Relaxed structures: Ba2VO4

In Ba2VO4, every Ba atom was replaced by Ca or Pb. Each began in the structure of Ba2VO4, and the atoms and the lattice relaxed within its symmetry.

Ba2VO4 (I4/mmm), spin-polarized, relaxed in PBEsol (our DFT code):
{"group": "I4/mmm", "cell": {"a": 3.904, "c": 13.233}, "sites": [["Ba", "4e", 0, 0, 0.3557], ["O", "4c", 0, 0.5, 0], ["O", "4e", 0, 0, 0.1477], ["V", "2a", 0, 0, 0]]}

Ba2VO4 (I4/mmm), spin-polarized, relaxed in HSE06 (our DFT code):
{"group": "I4/mmm", "cell": {"a": 4.022, "c": 13.019}, "sites": [["Ba", "4e", 0, 0, 0.3602], ["O", "4c", 0, 0.5, 0], ["O", "4e", 0, 0, 0.1431], ["V", "2a", 0, 0, 0]]}

Ba2VO4 (I4/mmm), spin-polarized, relaxed in optB88-vdW (SIESTA):
{"group": "I4/mmm", "cell": {"a": 3.967, "c": 13.419}, "sites": [["Ba", "4e", 0, 0, 0.3556], ["O", "4c", 0, 0.5, 0], ["O", "4e", 0, 0, 0.1477], ["V", "2a", 0, 0, 0]]}

Ca2VO4 (I4/mmm), spin-polarized, unstable to distortion according to a learned potential, relaxed in PBEsol (our DFT code):
{"group": "I4/mmm", "cell": {"a": 3.704, "c": 11.882}, "sites": [["Ca", "4e", 0, 0, 0.3531], ["O", "4c", 0, 0.5, 0], ["O", "4e", 0, 0, 0.1652], ["V", "2a", 0, 0, 0]]}

Ca2VO4 (I4/mmm), spin-polarized, unstable to distortion according to a learned potential, relaxed in HSE06 (our DFT code):
{"group": "I4/mmm", "cell": {"a": 3.823, "c": 11.535}, "sites": [["Ca", "4e", 0, 0, 0.3591], ["O", "4c", 0, 0.5, 0], ["O", "4e", 0, 0, 0.1627], ["V", "2a", 0, 0, 0]]}

Pb2VO4 (I4/mmm), spin-polarized, unstable to distortion according to a learned potential, relaxed in PBEsol (our DFT code):
{"group": "I4/mmm", "cell": {"a": 3.788, "c": 12.985}, "sites": [["O", "4c", 0, 0.5, 0], ["O", "4e", 0, 0, 0.1537], ["Pb", "4e", 0, 0, 0.3496], ["V", "2a", 0, 0, 0]]}

Pb2VO4 (I4/mmm), spin-polarized, unstable to distortion according to a learned potential, relaxed in optB88-vdW (SIESTA):
{"group": "I4/mmm", "cell": {"a": 3.84, "c": 13.268}, "sites": [["O", "4c", 0, 0.5, 0], ["O", "4e", 0, 0, 0.1527], ["Pb", "4e", 0, 0, 0.3498], ["V", "2a", 0, 0, 0]]}

Pb2VO4 (I4/mmm), held on the lattice of Ba2VO4, spin-polarized, relaxed in PBEsol (our DFT code):
{"group": "I4/mmm", "cell": {"a": 3.904, "c": 13.233}, "sites": [["O", "4c", 0, 0.5, 0], ["O", "4e", 0, 0, 0.1483], ["Pb", "4e", 0, 0, 0.3549], ["V", "2a", 0, 0, 0]]}

Pb2VO4 (I4/mmm), held on the lattice of Ba2VO4, spin-polarized, relaxed in HSE06 (our DFT code):
{"group": "I4/mmm", "cell": {"a": 4.022, "c": 13.021}, "sites": [["O", "4c", 0, 0.5, 0], ["O", "4e", 0, 0, 0.1405], ["Pb", "4e", 0, 0, 0.367], ["V", "2a", 0, 0, 0]]}
